Relaxed structures: K3As

Biaxial strain was applied to K3As in the (110) plane. Positive strain is tensile. The atoms and the rest of the lattice relaxed, so that the only stress is the imposed one.

K3As (Fm-3m), unstable to distortion according to a learned potential, relaxed in PBEsol (VASP):
{"group": "Fm-3m", "cell": {"a": 8.033}, "sites": [["As", "4a", 0, 0, 0], ["K", "4b", 0, 0, 0.5], ["K", "8c", 0.25, 0.25, 0.25]]}

K3As (Fm-3m), -1% biaxial strain in the (110) plane, relaxed in PBEsol (VASP):
{"group": "Immm", "cell": {"a": 5.623, "b": 5.706, "c": 7.952}, "sites": [["As", "2a", 0, 0, 0], ["K", "2c", 0, 0, 0.5], ["K", "4j", 0, 0.5, 0.251]]}

K3As (Fm-3m), +1% biaxial strain in the (110) plane, relaxed in PBEsol (VASP):
{"group": "Immm", "cell": {"a": 5.653, "b": 5.737, "c": 8.113}, "sites": [["As", "2a", 0, 0, 0], ["K", "2c", 0, 0, 0.5], ["K", "4j", 0, 0.5, 0.2512]]}

K3As (Fm-3m), +2% biaxial strain in the (110) plane, relaxed in PBEsol (VASP):
{"group": "Immm", "cell": {"a": 5.625, "b": 5.793, "c": 8.193}, "sites": [["As", "2a", 0, 0, 0], ["K", "2c", 0, 0, 0.5], ["K", "4j", 0, 0.5, 0.2527]]}

K3As (Fm-3m), +2% biaxial strain in the (110) plane, other dimensions held, relaxed in PBEsol (VASP):
{"group": "Immm", "cell": {"a": 5.68, "b": 5.793, "c": 8.193}, "sites": [["As", "2a", 0, 0, 0], ["K", "2c", 0, 0, 0.5], ["K", "4j", 0, 0.5, 0.2519]]}
